Relaxed structures: Ti2VZn

In Ti2VZn, every Ti atom was replaced by Zr or Nb. Each began in the structure of Ti2VZn, and the atoms and the lattice relaxed within its symmetry.

Ti2VZn (P4/mmm), relaxed in PBEsol (our DFT code):
{"group": "P4/mmm", "cell": {"a": 3.116, "c": 6.115}, "sites": [["Ti", "2g", 0, 0, 0.237], ["V", "1c", 0.5, 0.5, 0], ["Zn", "1d", 0.5, 0.5, 0.5]]}

Ti2VZn (P4/mmm), relaxed in rVV10 (VASP):
{"group": "P4/mmm", "cell": {"a": 3.16, "c": 6.248}, "sites": [["Ti", "2g", 0, 0, 0.2364], ["V", "1c", 0.5, 0.5, 0], ["Zn", "1d", 0.5, 0.5, 0.5]]}

Zr2VZn (P4/mmm), relaxed in PBEsol (our DFT code):
{"group": "P4/mmm", "cell": {"a": 3.324, "c": 6.405}, "sites": [["V", "1c", 0.5, 0.5, 0], ["Zn", "1d", 0.5, 0.5, 0.5], ["Zr", "2g", 0, 0, 0.2422]]}

Zr2VZn (P4/mmm), relaxed in rVV10 (VASP):
{"group": "P4/mmm", "cell": {"a": 3.374, "c": 6.582}, "sites": [["V", "1c", 0.5, 0.5, 0], ["Zn", "1d", 0.5, 0.5, 0.5], ["Zr", "2g", 0, 0, 0.2417]]}

Nb2VZn (P4/mmm), relaxed in PBEsol (our DFT code):
{"group": "P4/mmm", "cell": {"a": 3.227, "c": 5.933}, "sites": [["Nb", "2g", 0, 0, 0.2431], ["V", "1c", 0.5, 0.5, 0], ["Zn", "1d", 0.5, 0.5, 0.5]]}

Nb2VZn (P4/mmm), relaxed in rVV10 (VASP):
{"group": "P4/mmm", "cell": {"a": 3.283, "c": 6.097}, "sites": [["Nb", "2g", 0, 0, 0.2423], ["V", "1c", 0.5, 0.5, 0], ["Zn", "1d", 0.5, 0.5, 0.5]]}

Zr2VZn (P4/mmm), held on the lattice of Ti2VZn, relaxed in r2SCAN (our DFT code):
{"group": "P4/mmm", "cell": {"a": 3.124, "c": 6.264}, "sites": [["V", "1c", 0.5, 0.5, 0], ["Zn", "1d", 0.5, 0.5, 0.5], ["Zr", "2g", 0, 0, 0.2448]]}

Zr2VZn (P4/mmm), held on the lattice of Ti2VZn, relaxed in PBEsol (our DFT code):
{"group": "P4/mmm", "cell": {"a": 3.116, "c": 6.115}, "sites": [["V", "1c", 0.5, 0.5, 0], ["Zn", "1d", 0.5, 0.5, 0.5], ["Zr", "2g", 0, 0, 0.2443]]}

Zr2VZn (P4/mmm), held on the lattice of Ti2VZn, relaxed in rVV10 (VASP):
{"group": "P4/mmm", "cell": {"a": 3.16, "c": 6.246}, "sites": [["V", "1c", 0.5, 0.5, 0], ["Zn", "1d", 0.5, 0.5, 0.5], ["Zr", "2g", 0, 0, 0.2449]]}
